Au2AgIn2 (P3m1)

The starting structure is that of Au (P6_3/mmc), with 2/5 of the Au replaced by In and 1/5 of the Au replaced by Ag in one ordered arrangement.

The geometry is from PBE+D3(BJ) (GPAW, 550 eV cutoff) under symmetry constraints. Values from LDA (VASP) follow a separate relaxation.

Computing times, on virtual CPUs of a shared server
Method | k-points | One run
PBE+D3(BJ) (GPAW) | 11×11×1 | 2.8 min on 2 CPUs
LDA (VASP) | 11×11×1 | not given
r2SCAN+D3(BJ) (VASP) | 11×11×1 | not given
One run is the wall time to compute the 10-atom cell from scratch, at fixed geometry with those k-points, plus any analysis of its bands, orbitals and charges, which differs between methods.

A machine-learned potential finds that this structure, once disturbed, distorts and gains at least 15 meV per atom. The density of states is a broadened average over interpolated bands, and can be 20% or more from the value at the Fermi level itself.

The crystal is trigonal (P3m1). Its primitive cell in POSCAR format:
Au2AgIn2
1.0
-1.5228 -2.6375 0
3.0455 0 0
0 0 25.1636
Ag In Au
2 4 4
Direct
0.3333 0.6667 0.7691
0.3333 0.6667 0.9497
0.3333 0.6667 0.3506
0.6667 0.3333 0.2277
0.3333 0.6667 0.5501
0.6667 0.3333 0.6719
0.3333 0.6667 0.1314
0.6667 0.3333 0.0391
0.6667 0.3333 0.4504
0.6667 0.3333 0.8598

Formation energy (eV/atom): PBE+D3(BJ) gives 0.034, LDA gives 0.040
Volume per atom (Å³): PBE+D3(BJ) gives 20.21, LDA gives 19.38
Density of states at E_F (states/eV per atom): PBE+D3(BJ) gives 0.33, LDA gives 0.33

It has no band gap in PBE+D3(BJ). With 15×15×2 k-points in place of 11×11×1, PBE+D3(BJ) gives a density of states at E_F of 0.38 states/eV per atom.

In PBE+D3(BJ) it is unstable against its elements.